Relaxed structures: ZrTiGe2Si2

In ZrTiGe2Si2, one Si atom in 12 (14-fold site) was replaced by Al, Cu or As. All runs used one cell of 36 atoms, in which the atoms and the lattice relaxed.

Al substituting for Si (14-fold site) in ZrTiGe2Si2 (C2), 1 in 12, relaxed in PBEsol:
36
Lattice="0 8.5723 0 -7.5398 -4.2862 0.0015 -2.5152 -4.2862 8.8723" pbc="T T T"
Al -5.027 -1.38 0.001
Ge -5.027 1.379 0.001
Si -2.508 2.908 0.002
Ti -5.027 4.228 0.001
Ti -0.042 4.326 0.004
Ge -2.564 5.69 0.008
Si -6.26 -3.528 2.201
Ge -6.279 -0.752 2.231
Ge -1.252 -0.756 2.215
Si -3.781 0.704 2.203
Zr -1.256 2.138 2.213
Zr -6.278 2.158 2.215
Ge -3.762 3.53 2.226
Si -1.261 5.026 2.217
Zr -3.749 -2.149 2.274
Ti -7.54 -4.271 4.427
Si -7.537 -1.38 4.43
Si -2.514 -1.354 4.436
Ti -5.029 0.015 4.447
Ge -7.534 1.366 4.423
Ge -2.514 1.373 4.436
Si -5.031 2.906 4.445
Ti -2.514 4.308 4.436
Ge -5.034 -2.92 4.451
Zr -8.819 -6.435 6.6
Ge -6.289 -5.038 6.643
Ge -8.807 -0.757 6.648
Si -8.788 -3.582 6.671
Si -3.768 -3.546 6.656
Zr -6.29 -2.128 6.66
Ge -3.777 -0.756 6.657
Si -6.309 0.759 6.673
Zr -3.772 2.138 6.659
Ge -10.004 -7.168 8.866
Ti -4.986 -4.246 8.869
Si -2.521 2.908 8.87

Al substituting for Si (14-fold site) in ZrTiGe2Si2 (C2), 1 in 12, relaxed in r2SCAN:
36
Lattice="0 8.6625 0 -7.5981 -4.3312 0.0008 -2.5337 -4.3312 8.9026" pbc="T T T"
Al -5.065 -1.386 0.001
Ge -5.065 1.38 0.001
Si -2.527 2.955 0.003
Ti -5.065 4.271 0.001
Ti -0.043 4.37 0.003
Ge -2.593 5.739 0.005
Si -6.305 -3.55 2.206
Ge -6.325 -0.773 2.236
Ge -1.26 -0.775 2.223
Si -3.813 0.716 2.207
Zr -6.326 2.18 2.222
Zr -1.265 2.158 2.221
Ge -3.789 3.558 2.234
Si -1.271 5.092 2.223
Zr -3.776 -2.171 2.285
Ti -7.597 -4.315 4.441
Si -7.594 -1.375 4.442
Ge -7.592 1.361 4.437
Ge -5.072 -2.97 4.467
Si -2.533 -1.346 4.451
Ti -5.067 0.016 4.462
Ge -2.533 1.368 4.451
Si -5.071 2.957 4.461
Ti -2.533 4.354 4.451
Zr -8.889 -6.503 6.619
Ge -6.34 -5.104 6.667
Si -8.851 -3.615 6.696
Si -3.796 -3.571 6.68
Zr -6.338 -2.151 6.682
Ge -8.876 -0.774 6.669
Ge -3.807 -0.775 6.68
Si -6.359 0.781 6.698
Zr -3.801 2.158 6.682
Ge -10.071 -7.254 8.898
Ti -5.024 -4.292 8.9
Si -2.539 2.955 8.9

Cu substituting for Si (14-fold site) in ZrTiGe2Si2 (C2), 1 in 12, relaxed in PBEsol:
36
Lattice="0 8.5588 0 -7.5304 -4.2794 0.0037 -2.5145 -4.2794 8.8717" pbc="T T T"
Ge -7.382 -2.812 0.034
Cu -5.02 -1.331 0.002
Ti -2.465 0.037 0.001
Ge -5.02 1.24 0.002
Si -2.517 2.896 0.008
Ti -5.02 4.241 0.002
Ti -0.045 4.316 0
Si -6.251 -3.536 2.224
Ge -6.245 -0.77 2.188
Ge -1.248 -0.749 2.206
Si -3.778 0.711 2.214
Zr -6.266 2.145 2.204
Zr -1.257 2.134 2.214
Ge -3.769 3.527 2.228
Si -1.279 5.024 2.193
Zr -3.761 -2.132 2.273
Ti -7.531 -4.273 4.424
Si -7.515 -1.379 4.425
Si -2.512 -1.359 4.436
Ge -7.534 1.356 4.403
Ge -2.512 1.381 4.436
Ti -2.512 4.31 4.436
Ge -5.021 -2.923 4.474
Ti -5.024 0.007 4.452
Si -5.04 2.9 4.451
Zr -8.794 -6.411 6.604
Ge -8.786 -0.753 6.649
Ge -6.31 -5.05 6.688
Si -8.777 -3.568 6.663
Si -3.745 -3.535 6.68
Zr -6.289 -2.134 6.673
Ge -3.777 -0.749 6.667
Si -6.305 0.744 6.653
Zr -3.767 2.134 6.659
Ge -5.173 1.467 8.843
Si -10.038 -1.384 8.869

Cu substituting for Si (14-fold site) in ZrTiGe2Si2 (C2), 1 in 12, relaxed in r2SCAN:
36
Lattice="0 8.6522 0 -7.5896 -4.3261 0.001 -2.5311 -4.3261 8.9016" pbc="T T T"
Ge -7.426 -2.847 0.035
Cu -5.06 -1.333 0.001
Ge -5.06 1.235 0.001
Si -2.538 2.934 0.008
Ti -5.06 4.278 0.001
Ti -0.049 4.363 0.002
Si -6.293 -3.56 2.225
Ge -6.292 -0.791 2.2
Ge -1.254 -0.767 2.21
Si -3.812 0.724 2.216
Zr -6.314 2.169 2.209
Zr -1.267 2.155 2.222
Ge -3.796 3.557 2.233
Si -1.291 5.091 2.2
Zr -3.787 -2.153 2.284
Ti -7.588 -4.318 4.432
Si -7.575 -1.373 4.438
Ge -7.594 1.353 4.414
Ge -5.057 -2.973 4.489
Si -2.53 -1.354 4.451
Ti -5.063 0.008 4.471
Ge -2.53 1.374 4.451
Si -5.076 2.953 4.465
Ti -2.53 4.355 4.451
Zr -8.863 -6.479 6.619
Ge -6.359 -5.117 6.703
Si -8.838 -3.602 6.687
Si -3.77 -3.561 6.702
Zr -6.337 -2.157 6.694
Ge -8.854 -0.769 6.669
Ge -3.807 -0.767 6.692
Si -6.358 0.766 6.678
Zr -3.794 2.155 6.68
Ti -5.012 -4.289 8.9
Si -10.113 -1.392 8.895
Ge -5.224 1.479 8.868

As substituting for Si (14-fold site) in ZrTiGe2Si2 (C2), 1 in 12, relaxed in PBEsol:
36
Lattice="0 8.5921 0 -7.5365 -4.296 0.0106 -2.5246 -4.296 8.8439" pbc="T T T"
As -5.024 -1.376 0.007
Ti -7.525 0.006 0.018
Ge -5.024 1.422 0.007
Ti -5.024 4.329 0.007
Ge -2.464 5.626 0.01
Si -0.005 7.21 0.003
Si -6.295 -3.564 2.228
Zr -3.776 -2.137 2.201
Ge -1.267 -0.752 2.21
Si -3.767 0.765 2.222
Zr -6.289 2.153 2.22
Zr -1.26 2.157 2.215
Ge -3.77 3.548 2.207
Si -1.26 5.043 2.224
Ge -6.33 -0.736 2.279
Ti -7.548 -4.285 4.428
Ge -5.03 -2.924 4.419
Si -2.518 -1.388 4.424
Ti -5.025 0.011 4.43
Ge -7.543 1.372 4.439
Ge -2.518 1.361 4.424
Si -5.007 2.899 4.404
Ti -2.518 4.303 4.424
Si -7.566 -1.397 4.454
Ge -6.243 -5.032 6.579
Si -8.806 -3.531 6.636
Si -3.776 -3.55 6.623
Zr -6.284 -2.143 6.638
Ge -3.77 -0.752 6.637
Si -6.279 0.732 6.63
Zr -3.777 2.157 6.632
Zr -8.797 -6.433 6.657
Ge -8.803 -0.749 6.651
Ti -5.048 -4.29 8.84
Ge -2.573 -2.966 8.838
Si -5.031 -1.382 8.844

As substituting for Si (14-fold site) in ZrTiGe2Si2 (C2), 1 in 12, relaxed in r2SCAN:
36
Lattice="0 8.692 0 -7.5947 -4.346 0.0111 -2.5447 -4.346 8.8755" pbc="T T T"
As -5.063 -1.379 0.007
Ti -7.584 0.008 0.02
Ge -5.063 1.424 0.007
Ti -5.063 4.38 0.007
Ge -2.481 5.67 0.011
Si -0.007 7.316 0.003
Si -6.344 -3.595 2.238
Zr -3.806 -2.164 2.21
Ge -1.278 -0.775 2.218
Si -3.795 0.789 2.23
Zr -6.339 2.176 2.228
Zr -1.27 2.18 2.223
Ge -3.8 3.575 2.216
Si -1.27 5.113 2.233
Ge -6.383 -0.755 2.291
Ti -7.607 -4.334 4.445
Ge -5.068 -2.976 4.436
Si -2.538 -1.383 4.44
Ti -5.064 0.012 4.446
Ge -2.538 1.36 4.44
Si -5.045 2.95 4.419
Ti -2.538 4.353 4.44
Si -7.626 -1.396 4.471
Ge -7.603 1.37 4.454
Ge -6.288 -5.101 6.599
Si -3.806 -3.579 6.646
Zr -8.865 -6.51 6.681
Si -8.876 -3.557 6.66
Zr -6.332 -2.17 6.662
Ge -8.871 -0.771 6.675
Ge -3.798 -0.775 6.661
Si -6.328 0.751 6.652
Zr -3.807 2.18 6.657
Ti -5.087 -4.338 8.871
Ge -2.595 -3.022 8.869
Si -5.07 -1.376 8.876
